Relaxed structures: InGa3As4

In InGa3As4, one As atom in 24 (site 1 of 8) was replaced by Si, P or Sn. All runs used one cell of 48 atoms, in which the atoms and the lattice relaxed.

InGa3As4 (Cm), relaxed in PBEsol:
{"group": "Cm", "cell": {"a": 7.059, "b": 4.075, "c": 26.84, "beta": 95.03}, "sites": [["As", "2a", 0.0312, 0, 0.0936], ["As", "2a", 0.0312, 0.5, 0.5937], ["As", "2a", 0.1575, 0, 0.4723], ["As", "2a", 0.1575, 0.5, 0.9724], ["As", "2a", 0.2785, 0.5, 0.3357], ["As", "2a", 0.2837, 0, 0.8511], ["As", "2a", 0.4048, 0.5, 0.7144], ["As", "2a", 0.405, 0, 0.215], ["Ga", "2a", 0.0006, 0, 0.0019], ["Ga", "2a", 0.0006, 0.5, 0.5019], ["Ga", "2a", 0.1269, 0.5, 0.8806], ["Ga", "2a", 0.2481, 0.5, 0.2443], ["Ga", "2a", 0.3744, 0.5, 0.6231], ["Ga", "2a", 0.3744, 0, 0.1231], ["In", "2a", 0.1247, 0, 0.3741], ["In", "2a", 0.251, 0, 0.7529]]}

Si substituting for As (site 1 of 8) in InGa3As4 (Cm), 1 in 24, relaxed in PBEsol:
48
Lattice="-0.001 7.0584 -0.0004 6.1122 -3.53 -0.0004 -2.0343 -1.1745 -26.6558" pbc="T T T"
Ga 2.04 -1.175 -26.584
Ga 0.002 2.354 -26.584
Ga 4.077 2.354 -26.546
Si 4.076 2.353 -24.153
As 2.04 -1.175 -24.129
As 0.002 2.354 -24.129
Ga 4.077 -2.41 -23.434
Ga 2.089 1.206 -23.434
Ga -0.049 4.735 -23.434
As 4.077 -2.342 -20.954
As 2.031 1.172 -20.954
As 0.01 4.702 -20.954
Ga -0.005 -0.003 -20.176
Ga 4.077 0.009 -20.177
Ga 2.046 3.526 -20.177
As 0 0 -17.723
As 4.077 0.003 -17.723
As 2.041 3.529 -17.723
In 2.039 -1.176 -16.699
In 0.001 2.354 -16.699
In 4.076 2.353 -16.692
As 2.039 -1.175 -14.068
As 0.002 2.354 -14.068
As 4.077 2.354 -14.063
Ga 4.077 -2.351 -13.281
Ga 2.038 1.177 -13.281
Ga 0.002 4.706 -13.281
As 4.077 -2.352 -10.825
As 2.039 1.177 -10.825
As 0.002 4.706 -10.825
Ga 0.002 0.001 -10.042
Ga 4.076 0.001 -10.041
Ga 2.039 3.53 -10.041
As 0.001 0 -7.605
As 4.075 0 -7.602
As 2.038 3.529 -7.602
In 2.037 -1.176 -6.573
In 0 2.352 -6.573
In 4.075 2.353 -6.573
As 2.035 -1.175 -3.954
As 0 2.35 -3.954
As 4.077 2.354 -3.954
Ga 4.072 -2.352 -3.163
Ga 2.04 1.178 -3.163
Ga -0.001 4.702 -3.163
As 4.079 -2.356 -0.719
As 2.033 1.174 -0.719
As -0.001 4.71 -0.719

P substituting for As (site 1 of 8) in InGa3As4 (Cm), 1 in 24, relaxed in PBEsol:
48
Lattice="-0.0002 7.0469 0.0001 6.1027 -3.5236 0.0001 -2.0351 -1.1749 -26.6997" pbc="T T T"
Ga 2.033 -1.175 -26.642
Ga -0.001 2.348 -26.642
Ga 4.067 2.348 -26.582
As 2.033 -1.175 -24.196
As -0.001 2.349 -24.196
P 4.068 2.348 -24.203
Ga 4.068 -2.41 -23.44
Ga 2.086 1.204 -23.44
Ga -0.053 4.728 -23.44
As 4.068 -2.357 -20.984
As 2.04 1.178 -20.984
As -0.007 4.702 -20.984
Ga 0.001 0.001 -20.196
Ga 4.068 -0.003 -20.196
Ga 2.031 3.524 -20.196
As 0.003 0.002 -17.755
As 4.068 -0.005 -17.755
As 2.029 3.525 -17.755
In 2.034 -1.175 -16.718
In -0.001 2.349 -16.718
In 4.068 2.348 -16.731
As 2.034 -1.175 -14.094
As -0.001 2.349 -14.094
As 4.068 2.348 -14.102
Ga 4.068 -2.351 -13.303
Ga 2.035 1.175 -13.303
Ga -0.002 4.699 -13.303
As 4.069 -2.35 -10.849
As 2.034 1.174 -10.849
As -0.001 4.699 -10.849
Ga 0 0 -10.057
Ga 4.068 -0.001 -10.06
Ga 2.033 3.523 -10.06
As 0 0 -7.615
As 4.068 0 -7.62
As 2.034 3.523 -7.62
In 2.036 -1.176 -6.585
In 4.067 2.348 -6.586
In 0 2.351 -6.585
As 2.039 -1.177 -3.96
As 4.064 2.346 -3.96
As 0 2.354 -3.96
Ga 4.075 -2.353 -3.167
Ga 2.027 1.171 -3.167
Ga 0 4.706 -3.167
As 4.076 -2.354 -0.715
As 2.026 1.17 -0.715
As 0 4.707 -0.715

Sn substituting for As (site 1 of 8) in InGa3As4 (Cm), 1 in 24, relaxed in PBEsol:
48
Lattice="-0.0008 7.0895 -0.0004 6.1392 -3.5455 -0.0004 -2.0434 -1.1798 -26.7647" pbc="T T T"
Ga 2.048 -1.18 -26.726
Ga 0.002 2.364 -26.726
As 2.048 -1.18 -24.249
As 0.002 2.364 -24.249
Sn 4.094 2.364 -24.248
Ga 4.094 -2.269 -23.436
Ga 1.968 1.136 -23.436
Ga 0.082 4.68 -23.436
As 4.095 -2.337 -20.971
As 2.026 1.17 -20.971
As 0.024 4.715 -20.971
Ga -0.011 -0.006 -20.194
Ga 4.095 0.015 -20.194
Ga 2.06 3.538 -20.194
As -0.008 -0.005 -17.745
As 4.095 0.012 -17.745
As 2.057 3.54 -17.745
In 2.048 -1.181 -16.745
In 0.002 2.364 -16.745
In 4.094 2.364 -16.713
As 2.048 -1.18 -14.111
As 0.002 2.364 -14.111
As 4.095 2.364 -14.089
Ga 4.094 -2.358 -13.327
Ga 2.045 1.181 -13.327
Ga 0.005 4.724 -13.327
As 4.094 -2.361 -10.869
As 2.048 1.182 -10.869
As 0.002 4.726 -10.869
Ga 0.001 0.001 -10.1
Ga 4.094 0.001 -10.091
Ga 2.048 3.545 -10.091
As 0 0 -7.661
As 4.093 0 -7.649
As 2.047 3.545 -7.649
In 2.043 -1.179 -6.641
In 0 2.359 -6.641
In 4.096 2.365 -6.64
As 2.035 -1.175 -4.016
As 0 2.35 -4.016
As 4.104 2.369 -4.016
Ga 4.077 -2.355 -3.237
Ga 2.061 1.19 -3.237
Ga 0 4.708 -3.237
As 4.08 -2.357 -0.785
As 2.058 1.188 -0.785
As -0.001 4.712 -0.785
Ga 0 0 -0.063
